Relaxed structures: TaInSe2

Shear strain was applied to TaInSe2 between [0001] and [1-100]. The strain is the decrease of the right angle between them, in hundredths of a radian. Indices refer to the conventional cell of the ordered crystal (P-6m2). Only the atoms relaxed in the strained cells.

TaInSe2 (P-6m2), +1.5% shear strain between [0001] and [1-100], relaxed in PBEsol (GPAW):
{"group": "Cm", "cell": {"a": 5.867, "b": 3.387, "c": 9.22, "beta": 90.86}, "sites": [["In", "2a", 0.1669, 0.5, 0], ["Se", "2a", 0.1624, 0.5, 0.3188], ["Se", "2a", 0.1708, 0.5, 0.6812], ["Ta", "2a", 0.3332, 0, 0.5]]}

TaInSe2 (P-6m2), +3% shear strain between [0001] and [1-100], relaxed in PBEsol (GPAW):
{"group": "Cm", "cell": {"a": 5.867, "b": 3.387, "c": 9.22, "beta": 91.72}, "sites": [["In", "2a", 0.1665, 0.5, 0], ["Se", "2a", 0.1583, 0.5, 0.3188], ["Se", "2a", 0.1751, 0.5, 0.6812], ["Ta", "2a", 0.3334, 0, 0.5]]}

TaInSe2 (P-6m2), +4.5% shear strain between [0001] and [1-100], relaxed in PBEsol (GPAW):
{"group": "Cm", "cell": {"a": 5.868, "b": 3.387, "c": 9.222, "beta": 92.58}, "sites": [["In", "2a", 0.1667, 0.5, 0], ["Se", "2a", 0.1541, 0.5, 0.3187], ["Se", "2a", 0.1792, 0.5, 0.6813], ["Ta", "2a", 0.3333, 0, 0.5]]}
